Co3PtCu5 (Fmm2)

Co3PtCu5 was built from Pd4Cu5 (I4/mmm) by replacing Pd by Co, then replacing 25% of the Co by Pt in an ordered pattern. The last r2SCAN run on this cell left a force of 0.08 eV/Å, so it isn't at rest in the electronic state that this run found.

r2SCAN: meta-GGA DFT (VASP), gave the structure
PBEsol: plane-wave DFT (VASP), relaxed for itself
MACE-MPA-0: machine-learned potential, relaxed for itself

Computing times, on virtual CPUs of a shared Intel Xeon server
Method | k-points | One run
r2SCAN (VASP) | 9×9×9 | not given
r2SCAN (GPAW) | 9×9×9 | 51 min on 8 CPUs
PBEsol (VASP) | 9×9×9 | not given
MACE-MPA-0 | n/a | under 1 s on 1 CPU
PBEsol+DMFT (w2dynamics) | 10×10×10 | not given
One run is the wall time to compute the 9-atom cell from scratch, at fixed geometry with those k-points, plus any analysis of its bands, orbitals and charges, which differs between methods. DMFT's k-points and times are for primitive cells, which can have fewer atoms, and one run covers its bands and all the iterations of its loop.

r2SCAN tends to overstate a metal's moments. The density of states is a broadened average over interpolated bands, and can be 20% or more from the value at the Fermi level itself. The spins were started parallel, and another order may lie lower.

data_Co3PtCu5
_symmetry_space_group_name_H-M 'Fmm2'
_symmetry_Int_Tables_number 42
_cell_length_a 3.689
_cell_length_b 10.585
_cell_length_c 10.922
_cell_angle_alpha 90
_cell_angle_beta 90
_cell_angle_gamma 90
loop_
_atom_site_label
_atom_site_fract_x
_atom_site_fract_y
_atom_site_fract_z
Cu1 0 0 0.997
Cu2 0 0.3315 0.335
Cu3 0 0.1705 0.1665
Pt1 0 0 0.6673
Co1 0 0 0.3411
Co2 0 0.1703 0.4957

Formation energy (eV/atom): r2SCAN gives 0.049, PBEsol gives 0.067, MACE-MPA-0 gives 0.072
Spin moment per atom (μB): r2SCAN gives 0.66, PBEsol gives 0.58
Volume per atom (Å³): r2SCAN gives 11.85, PBEsol gives 11.51, MACE-MPA-0 gives 12.09
Bulk modulus (GPa): MACE-MPA-0 gives 157
Density of states within 0.4 eV of E_F (states/eV per atom): r2SCAN gives 0.68, PBEsol gives 0.85

It has no band gap in r2SCAN, and the states at the Fermi level are mainly Co d. In GPAW, r2SCAN gives a density of states within 0.4 eV of E_F of 0.62 states/eV per atom. Dynamical mean-field theory (PBEsol+DMFT in w2dynamics; U = 7.3 eV and J = 0.88 eV on Co d) describes the paramagnet at 600 K. Such results depend on U and J. The paramagnet is a metal whose quasiparticles are damped, so its mass enhancement is rough. It has a mass enhancement of 5.0 and unscreened d moments of up to 1.4 μB.

At 0 K, MACE-MPA-0 finds no imaginary vibration in a supercell of 72 atoms. In r2SCAN it is unstable against its elements.